Computed properties of Sc2Te (C2/m)

The starting structure is a calculated one from the Alexandria database (agm002184093).

How was it computed?
The geometry is from PBEsol (our DFT code, 420 eV cutoff) under symmetry constraints. Single-point runs followed with the hybrid HSE06 (our DFT code). Values from the machine-learned potential PET-MAD-S 1.6 follow a separate relaxation.

Computing times, on virtual CPUs of a shared AMD EPYC server
Method | k-points | One run
PBEsol (our DFT code) | 8×8×3 | 77 s on 2 CPUs
r2SCAN (VASP) | 8×8×3 | not given
HSE06 (our DFT code) | 8×8×3 | 2.3 min on 16 CPUs
HSE12s (our DFT code) | 8×8×3 | 2.2 min on 16 CPUs
PET-MAD-S 1.6 | n/a | under 1 s on 1 CPU
One run is the wall time to compute the 12-atom cell from scratch, at fixed geometry with those k-points, plus any analysis of its bands, orbitals and charges, which differs between methods.

HSE06 tends to make a metal's bands too wide and its moments too large, so a GGA is often nearer to measurement. The density of states is a broadened average over interpolated bands, and can be 20% or more from the value at the Fermi level itself.

What does the calculation predict?
Property | PBEsol | HSE06 | PET-MAD-S 1.6
Formation energy (eV/atom) | −0.785 | n/a | −0.880
Volume per atom (Å³) | 25.41 | n/a | 26.42
Bulk modulus (GPa) | 48 | n/a | 46
Density of states within 0.4 eV of E_F (states/eV per atom) | 1.03 | 0.58 | n/a
Shear modulus (GPa) | 27 | n/a | 22
Debye temperature from elasticity (K) | 269 | n/a | 247

It has no band gap in PBEsol, and the states at the Fermi level are mainly Sc d. It has none in HSE06 or HSE12s either. PBEsol in the program GPAW has no result, as it didn't converge within the allowed steps.

What is known of its stability?
At 0 K, PBEsol finds no imaginary vibration at the zone centre.

Where are the atoms?
Monoclinic, C2/m (No. 12), with a = 14.998 Å, b = 3.893 Å, c = 10.460 Å, β = 93.0°
Sc 4i (0.0805, 0, 0.4179), 4i (0.2030, 0, 0.1289), 4i (0.2530, 0, 0.6147), 4i (0.4058, 0, 0.3404)
Te 4i (0.8450, 0, 0.1399), 4i (0.5760, 0, 0.2040)